Relaxed structures: Sn2GeSi3N8

Shear strain was applied to Sn2GeSi3N8 between [010] and [100]. The strain is the decrease of the right angle between them, in hundredths of a radian. Indices refer to the conventional cell of the ordered crystal (Pm). Only the atoms relaxed in the strained cells.

Sn2GeSi3N8 (Pm), +0.75% shear strain between [010] and [100], relaxed in PBE (VASP):
14
Lattice="0.0304 8.1008 -0.0005 3.1095 0.0117 0 -0.0147 -3.9301 -7.1702" pbc="T T T"
Sn 0.016 1.547 -5.972
Ge 3.098 -1.68 -5.402
N 1.546 -2.628 -5.037
N 3.1 -0.002 -4.632
N 0.027 3.146 -4.621
Si 1.579 3.94 -4.21
Si 3.101 0.17 -2.903
N 1.581 4.253 -2.502
N 1.545 0.919 -2.422
N 3.134 6.653 -2.223
Si 1.582 5.839 -1.777
Sn 1.554 2.629 -1.262
N 1.584 5.681 -0.053
N 3.109 2.758 -0.008

Sn2GeSi3N8 (Pm), +1.5% shear strain between [010] and [100], relaxed in PBE (VASP):
14
Lattice="0.0607 8.1008 -0.0005 3.1095 0.0233 0 -0.0295 -3.9301 -7.1702" pbc="T T T"
Sn 0.031 1.548 -5.972
Ge 3.086 -1.668 -5.402
N 1.538 -2.621 -5.036
N 3.091 0.01 -4.632
N 0.053 3.147 -4.622
Si 1.604 3.946 -4.21
Si 3.094 0.181 -2.903
N 1.607 4.258 -2.502
N 1.535 0.925 -2.422
N 3.158 6.664 -2.223
Si 1.609 5.844 -1.777
Sn 1.553 2.634 -1.262
N 1.612 5.687 -0.053
N 3.109 2.768 -0.008

Sn2GeSi3N8 (Pm), +2.25% shear strain between [010] and [100], relaxed in PBE (VASP):
14
Lattice="0.0911 8.1008 -0.0005 3.1095 0.035 0 -0.0442 -3.9301 -7.1702" pbc="T T T"
Sn 0.046 1.548 -5.972
Ge 3.074 -1.656 -5.402
N 1.529 -2.615 -5.036
N 3.082 0.022 -4.633
N 0.079 3.147 -4.621
Si 1.628 3.953 -4.21
Si 3.086 0.192 -2.903
N 1.632 4.264 -2.502
N 1.526 0.929 -2.421
N 3.182 6.675 -2.223
Si 1.635 5.85 -1.777
Sn 1.553 2.64 -1.263
N 1.64 5.694 -0.053
N 3.109 2.78 -0.008
